Relaxed structures: IrIn6

In IrIn6, one Ir atom in 4 was replaced by Ni, Cu or Ag. All runs used one cell of 28 atoms, in which the atoms and the lattice relaxed.

IrIn6 (P4/mmm), relaxed in r2SCAN+rVV10:
{"group": "P4/mmm", "cell": {"a": 4.566, "c": 7.93}, "sites": [["In", "1b", 0, 0, 0.5], ["In", "1d", 0.5, 0.5, 0.5], ["In", "4i", 0, 0.5, 0.1937], ["Ir", "1a", 0, 0, 0]]}

IrIn6 (P4/mmm), relaxed in HSE12s:
{"group": "P4/mmm", "cell": {"a": 4.606, "c": 7.932}, "sites": [["In", "1b", 0, 0, 0.5], ["In", "1d", 0.5, 0.5, 0.5], ["In", "4i", 0, 0.5, 0.1914], ["Ir", "1a", 0, 0, 0]]}

Ni substituting for Ir in IrIn6 (P4/mmm), 1 in 4, relaxed in r2SCAN:
{"group": "I4/mmm", "cell": {"a": 9.102, "c": 16.146}, "sites": [["In", "4d", 0, 0.5, 0.25], ["In", "4e", 0, 0, 0.2481], ["In", "8f", 0.25, 0.25, 0.25], ["In", "16n", 0, 0.2449, 0.0942], ["In", "16n", 0, 0.2506, 0.4033], ["Ir", "2b", 0, 0, 0.5], ["Ir", "4c", 0, 0.5, 0], ["Ni", "2a", 0, 0, 0]]}

Ni substituting for Ir in IrIn6 (P4/mmm), 1 in 4, relaxed in PBEsol:
{"group": "I4/mmm", "cell": {"a": 9.061, "c": 15.954}, "sites": [["In", "4d", 0, 0.5, 0.25], ["In", "4e", 0, 0, 0.249], ["In", "8f", 0.25, 0.25, 0.25], ["In", "16n", 0, 0.2447, 0.0949], ["In", "16n", 0, 0.2507, 0.4026], ["Ir", "2b", 0, 0, 0.5], ["Ir", "4c", 0, 0.5, 0], ["Ni", "2a", 0, 0, 0]]}

Ni substituting for Ir in IrIn6 (P4/mmm), 1 in 4, relaxed in r2SCAN+rVV10:
{"group": "I4/mmm", "cell": {"a": 9.061, "c": 15.964}, "sites": [["In", "4d", 0, 0.5, 0.25], ["In", "4e", 0, 0, 0.2484], ["In", "8f", 0.25, 0.25, 0.25], ["In", "16n", 0, 0.2447, 0.0947], ["In", "16n", 0, 0.2506, 0.4025], ["Ir", "2b", 0, 0, 0.5], ["Ir", "4c", 0, 0.5, 0], ["Ni", "2a", 0, 0, 0]]}

Ni substituting for Ir in IrIn6 (P4/mmm), 1 in 4, relaxed in HSE12s:
{"group": "I4/mmm", "cell": {"a": 9.134, "c": 16.046}, "sites": [["In", "4d", 0, 0.5, 0.25], ["In", "4e", 0, 0, 0.2473], ["In", "8f", 0.25, 0.25, 0.25], ["In", "16n", 0, 0.2454, 0.0939], ["In", "16n", 0, 0.2505, 0.404], ["Ir", "2b", 0, 0, 0.5], ["Ir", "4c", 0, 0.5, 0], ["Ni", "2a", 0, 0, 0]]}

Ni substituting for Ir in IrIn6 (P4/mmm), 1 in 4, relaxed in HSE06:
{"group": "I4/mmm", "cell": {"a": 9.18, "c": 15.933}, "sites": [["In", "4d", 0, 0.5, 0.25], ["In", "4e", 0, 0, 0.2481], ["In", "8f", 0.25, 0.25, 0.25], ["In", "16n", 0, 0.2453, 0.0943], ["In", "16n", 0, 0.2505, 0.4037], ["Ir", "2b", 0, 0, 0.5], ["Ir", "4c", 0, 0.5, 0], ["Ni", "2a", 0, 0, 0]]}

Cu substituting for Ir in IrIn6 (P4/mmm), 1 in 4, relaxed in r2SCAN:
{"group": "I4/mmm", "cell": {"a": 9.136, "c": 16.121}, "sites": [["Cu", "2a", 0, 0, 0], ["In", "4d", 0, 0.5, 0.25], ["In", "4e", 0, 0, 0.2491], ["In", "8f", 0.25, 0.25, 0.25], ["In", "16n", 0, 0.2483, 0.0961], ["In", "16n", 0, 0.2498, 0.4034], ["Ir", "2b", 0, 0, 0.5], ["Ir", "4c", 0, 0.5, 0]]}

Cu substituting for Ir in IrIn6 (P4/mmm), 1 in 4, relaxed in PBEsol:
{"group": "I4/mmm", "cell": {"a": 9.092, "c": 15.944}, "sites": [["Cu", "2a", 0, 0, 0], ["In", "4d", 0, 0.5, 0.25], ["In", "4e", 0, 0, 0.2498], ["In", "8f", 0.25, 0.25, 0.25], ["In", "16n", 0, 0.2479, 0.0967], ["In", "16n", 0, 0.25, 0.4027], ["Ir", "2b", 0, 0, 0.5], ["Ir", "4c", 0, 0.5, 0]]}

Cu substituting for Ir in IrIn6 (P4/mmm), 1 in 4, relaxed in r2SCAN+rVV10:
{"group": "I4/mmm", "cell": {"a": 9.084, "c": 15.988}, "sites": [["Cu", "2a", 0, 0, 0], ["In", "4d", 0, 0.5, 0.25], ["In", "4e", 0, 0, 0.2492], ["In", "8f", 0.25, 0.25, 0.25], ["In", "16n", 0, 0.2479, 0.0965], ["In", "16n", 0, 0.2499, 0.4027], ["Ir", "2b", 0, 0, 0.5], ["Ir", "4c", 0, 0.5, 0]]}

Cu substituting for Ir in IrIn6 (P4/mmm), 1 in 4, relaxed in HSE12s:
{"group": "I4/mmm", "cell": {"a": 9.172, "c": 16.076}, "sites": [["Cu", "2a", 0, 0, 0], ["In", "4d", 0, 0.5, 0.25], ["In", "4e", 0, 0, 0.2474], ["In", "8f", 0.25, 0.25, 0.25], ["In", "16n", 0, 0.2494, 0.4043], ["In", "16n", 0, 0.2506, 0.0961], ["Ir", "2b", 0, 0, 0.5], ["Ir", "4c", 0, 0.5, 0]]}

Cu substituting for Ir in IrIn6 (P4/mmm), 1 in 4, relaxed in HSE06:
{"group": "I4/mmm", "cell": {"a": 9.189, "c": 16.057}, "sites": [["Cu", "2a", 0, 0, 0], ["In", "4d", 0, 0.5, 0.25], ["In", "4e", 0, 0, 0.2482], ["In", "8f", 0.25, 0.25, 0.25], ["In", "16n", 0, 0.2495, 0.4041], ["In", "16n", 0, 0.2498, 0.0961], ["Ir", "2b", 0, 0, 0.5], ["Ir", "4c", 0, 0.5, 0]]}

Ag substituting for Ir in IrIn6 (P4/mmm), 1 in 4, relaxed in r2SCAN:
{"group": "I4/mmm", "cell": {"a": 9.197, "c": 16.174}, "sites": [["Ag", "2a", 0, 0, 0], ["In", "4d", 0, 0.5, 0.25], ["In", "4e", 0, 0, 0.2464], ["In", "8f", 0.25, 0.25, 0.25], ["In", "16n", 0, 0.2484, 0.404], ["In", "16n", 0, 0.2576, 0.0999], ["Ir", "2b", 0, 0, 0.5], ["Ir", "4c", 0, 0.5, 0]]}

Ag substituting for Ir in IrIn6 (P4/mmm), 1 in 4, relaxed in PBEsol:
{"group": "I4/mmm", "cell": {"a": 9.204, "c": 15.805}, "sites": [["Ag", "2a", 0, 0, 0], ["In", "4d", 0, 0.5, 0.25], ["In", "4e", 0, 0, 0.2483], ["In", "8f", 0.25, 0.25, 0.25], ["In", "16n", 0, 0.2485, 0.4028], ["In", "16n", 0, 0.2566, 0.1006], ["Ir", "2b", 0, 0, 0.5], ["Ir", "4c", 0, 0.5, 0]]}

Ag substituting for Ir in IrIn6 (P4/mmm), 1 in 4, relaxed in r2SCAN+rVV10:
{"group": "I4/mmm", "cell": {"a": 9.139, "c": 16.051}, "sites": [["Ag", "2a", 0, 0, 0], ["In", "4d", 0, 0.5, 0.25], ["In", "4e", 0, 0, 0.247], ["In", "8f", 0.25, 0.25, 0.25], ["In", "16n", 0, 0.2485, 0.4034], ["In", "16n", 0, 0.2568, 0.1003], ["Ir", "2b", 0, 0, 0.5], ["Ir", "4c", 0, 0.5, 0]]}

Ag substituting for Ir in IrIn6 (P4/mmm), 1 in 4, relaxed in HSE12s:
{"group": "I4/mmm", "cell": {"a": 9.234, "c": 16.116}, "sites": [["Ag", "2a", 0, 0, 0], ["In", "4d", 0, 0.5, 0.25], ["In", "4e", 0, 0, 0.245], ["In", "8f", 0.25, 0.25, 0.25], ["In", "16n", 0, 0.248, 0.4048], ["In", "16n", 0, 0.2592, 0.0995], ["Ir", "2b", 0, 0, 0.5], ["Ir", "4c", 0, 0.5, 0]]}

Ag substituting for Ir in IrIn6 (P4/mmm), 1 in 4, relaxed in HSE06:
{"group": "I4/mmm", "cell": {"a": 9.259, "c": 16.079}, "sites": [["Ag", "2a", 0, 0, 0], ["In", "4d", 0, 0.5, 0.25], ["In", "4e", 0, 0, 0.2455], ["In", "8f", 0.25, 0.25, 0.25], ["In", "16n", 0, 0.248, 0.4046], ["In", "16n", 0, 0.2587, 0.0995], ["Ir", "2b", 0, 0, 0.5], ["Ir", "4c", 0, 0.5, 0]]}
